Relaxed structures: La4Bi2AsN2

In La4Bi2AsN2, one Bi atom in 6 was replaced by In or Sb. All runs used one cell of 27 atoms, in which the atoms and the lattice relaxed.

In substituting for Bi in La4Bi2AsN2 (C2/m), 1 in 6, relaxed in r2SCAN:
27
Lattice="-4.4595 0 8.0073 8.2505 -6.4055 -0.0065 8.2505 6.4055 -0.0065" pbc="T T T"
As 8.263 2.16 0.017
As 8.263 6.381 0.017
As 8.243 -2.135 0.104
N 13.515 -2.135 0.116
N 5.23 0.005 0.138
N 13.48 2.13 0.131
La 11.349 -2.135 1.012
La 3.077 0.003 1.03
La 11.327 2.132 1.023
La 6.881 -4.324 1.643
La 6.881 0.053 1.643
La 6.904 4.27 1.692
Bi 12.832 -0.036 3.543
Bi 4.582 2.171 3.549
Bi 4.751 -2.135 3.553
In 7.496 -2.135 4.479
Bi -0.828 0.101 4.469
Bi 7.422 2.034 4.462
La 5.127 4.27 6.328
La 5.061 -4.31 6.355
La 5.061 0.04 6.355
La 8.992 -0.006 6.942
La 0.741 2.141 6.949
La 0.694 -2.135 6.952
N 6.795 -0.052 7.766
N -1.455 2.187 7.772
N -1.437 -2.135 7.872

In substituting for Bi in La4Bi2AsN2 (C2/m), 1 in 6, relaxed in PBEsol:
27
Lattice="-4.3398 0 7.8306 8.1275 -6.3089 0.0484 8.1275 6.3089 0.0484" pbc="T T T"
As 0.015 -0.02 0.025
As 8.143 2.123 0.074
As 8.127 -2.103 0.172
N 13.323 -2.103 0.193
N 5.161 0.002 0.155
N 13.288 2.101 0.203
La 3.015 0.004 1.04
La 11.171 -2.103 1.089
La 11.143 2.099 1.088
La 6.778 -4.254 1.688
La 6.778 0.048 1.688
La 6.811 4.206 1.727
Bi 4.641 -2.103 3.513
Bi 4.522 2.124 3.504
Bi 12.65 -0.021 3.552
In 7.415 -2.103 4.45
Bi -0.782 0.089 4.398
Bi 7.345 2.014 4.447
La 5.102 4.206 6.223
La 5.036 -4.234 6.252
La 5.036 0.029 6.252
La 0.764 -2.103 6.807
La 0.807 2.109 6.806
La 8.934 -0.006 6.854
N -1.376 2.154 7.63
N -1.362 -2.103 7.717
N 6.752 -0.051 7.678

Sb substituting for Bi in La4Bi2AsN2 (C2/m), 1 in 6, relaxed in r2SCAN:
27
Lattice="-4.4574 0 8.0962 8.2145 -6.3625 -0.0245 8.2145 6.3625 -0.0245" pbc="T T T"
As 8.226 -2.121 -0.008
As 0.005 0.006 0.003
As 8.219 2.114 -0.021
N 13.441 -2.121 0.102
N 5.231 0.002 0.141
N 13.445 2.119 0.116
La 11.289 -2.121 1.008
La 3.073 0.004 1.032
La 11.287 2.117 1.007
La 6.901 4.242 1.636
La 6.898 -4.235 1.661
La 6.898 -0.006 1.661
Bi 4.553 -2.121 3.593
Bi 12.786 0.003 3.573
Bi 4.572 2.118 3.597
Sb 7.283 -2.121 4.471
Bi -0.828 -0.019 4.479
Bi 7.386 2.14 4.454
La 5.085 -4.234 6.4
La 5.085 -0.008 6.4
La 5.081 4.242 6.408
La 0.705 -2.121 7.037
La 8.911 -0.005 6.991
La 0.697 2.126 7.016
N -1.454 -2.121 7.932
N 6.763 0 7.902
N -1.451 2.121 7.926

Sb substituting for Bi in La4Bi2AsN2 (C2/m), 1 in 6, relaxed in PBEsol:
27
Lattice="-4.355 0 7.9371 8.097 -6.2658 0.0152 8.097 6.2658 0.0152" pbc="T T T"
As 8.101 -6.257 0.019
As 8.107 -2.089 0.029
As 8.101 2.08 0.019
N 13.251 -2.089 0.154
N 5.158 0.004 0.158
N 13.255 2.085 0.173
La 3.012 0.005 1.046
La 11.109 -2.089 1.055
La 11.109 2.083 1.061
La 6.803 -4.17 1.691
La 6.803 -0.007 1.691
La 6.803 4.177 1.662
Bi 4.496 -2.089 3.536
Bi 4.515 2.097 3.54
Bi 12.612 -0.009 3.555
Sb 7.213 -2.089 4.448
Bi -0.783 -0.025 4.416
Bi 7.314 2.113 4.431
La 5.048 -4.171 6.289
La 5.048 -0.006 6.289
La 5.042 4.177 6.305
La 0.751 -2.089 6.91
La 8.839 -0.004 6.899
La 0.742 2.092 6.883
N -1.397 -2.089 7.802
N 6.702 0 7.805
N -1.395 2.088 7.79
